Relaxed structures: VC

In VC, every C atom was replaced by B, N, O or Si. Each began in the structure of VC, and the atoms and the lattice relaxed within its symmetry.

VB (Fm-3m), relaxed in LDA (Quantum ESPRESSO):
{"group": "Fm-3m", "cell": {"a": 4.211}, "sites": [["B", "4b", 0, 0, 0.5], ["V", "4a", 0, 0, 0]]}

VO (Fm-3m), relaxed in LDA (Quantum ESPRESSO):
{"group": "Fm-3m", "cell": {"a": 4.088}, "sites": [["O", "4b", 0, 0, 0.5], ["V", "4a", 0, 0, 0]]}

VSi (Fm-3m), unstable to distortion according to a learned potential, relaxed in LDA (Quantum ESPRESSO):
{"group": "Fm-3m", "cell": {"a": 4.792}, "sites": [["Si", "4b", 0, 0, 0.5], ["V", "4a", 0, 0, 0]]}

VN (Fm-3m), held on the lattice of VC, relaxed in LDA (Quantum ESPRESSO):
{"group": "Fm-3m", "cell": {"a": 4.088}, "sites": [["N", "4b", 0, 0, 0.5], ["V", "4a", 0, 0, 0]]}
